PbCr3O4F6 (Fm-3m)

The starting structure is that of PbZr3O4F6 (Fm-3m), with Zr replaced by Cr.

VASP relaxed the atoms and the lattice in PBE+U, with PBE PAW potentials (O, F, Cr_pv, Pb_d), a 520 eV cutoff, Gaussian smearing of 0.05 eV, U = 3.7 eV on Cr d and 4×4×4 k-points along the computed cell's own vectors. r2SCAN was run once at that geometry, with no U, from the same starting spins. Its potential for Cr has the 3p shell in the core. The spins are collinear and spin–orbit coupling is left out, so no moment has an orbital part. An atom's moment is the part within a sphere round it, so the atoms' moments needn't add up to the cell's. In a test, such moments on V to Ni lay typically 0.2 to 0.4 μB from measured ordered moments. In a test, a search of spin orders like the one below ended with antiparallel spins for three in four known antiferromagnets, and with parallel ones for seven in eight ferromagnets.

Computing times, on virtual CPUs of a shared Intel Xeon server
Method | k-points | Work | Runs | Total CPU time
PBE+U (VASP) | 4×4×4 | 1 cell of 28 atoms, relaxed | 5 | 5.1 h
r2SCAN (VASP) | 4×4×4 | 1 cell of 28 atoms, fixed geometry | 1 | 66 min
A total includes any relaxation, mostly from another method's geometry, and further runs for band edges, spin states, other properties or references, whose cells and meshes can differ.

A machine-learned potential finds that the relaxed structure, once disturbed, distorts and gains about 64 meV per atom or more. In a metal, r2SCAN tends to overstate moments. The PBE+U formation energy is against the pure elements, each relaxed by the same method but with no U on Cr. It includes the fitted corrections of Wang et al. (2021) that the Materials Project uses: −0.687 eV for each O, −0.462 eV for each F and −1.999 eV for each Cr. In a test on known compounds, such values lay typically 0.05 eV per atom from measured enthalpies, and over 0.18 in one case of ten. It doesn't show whether the crystal is stable against other compounds.

The crystal is cubic, Fm-3m (No. 225), with a = 10.509 Å. These and the sites are of the conventional cell, and the computed one has 28 atoms.

Element | Site | Position | Spin moment in PBE+U (μB) | Spin moment in r2SCAN (μB)
O | 32f | 0.1117, 0.1117, 0.1117 | −0.31 | −0.30
F | 48i | 0, 0.1664, 0.3336 | −0.02 | −0.03
Cr | 24e | 0, 0, 0.2184 | 2.49 | 2.46
Pb | 8c | 1/4, 1/4, 1/4 | −0.02 | −0.02

Net spin moment of the 28-atom cell: PBE+U gives 12.03 μB, r2SCAN gives 12.00 μB
Formation energy: PBE+U gives −2.157 eV/atom
Volume: PBE+U gives 10.36 Å³ per atom

In PBE+U the state given has parallel spins, and no gap or one of under 0.1 eV. Its spins started with sizes of 4 μB on Cr. The crystal was first relaxed from a start with parallel spins, and two other patterns of signs were then tried at that geometry. The first state is the one given. The nearest other had antiparallel spins that don't cancel, with a net moment of 8.02 μB for this cell, and lay 30 meV per atom of Cr above it. An order that wasn't tried may lie lower. The relaxation kept the symmetry of the atoms and their starting spins. Any distortions of under 0.02 Å were then averaged out.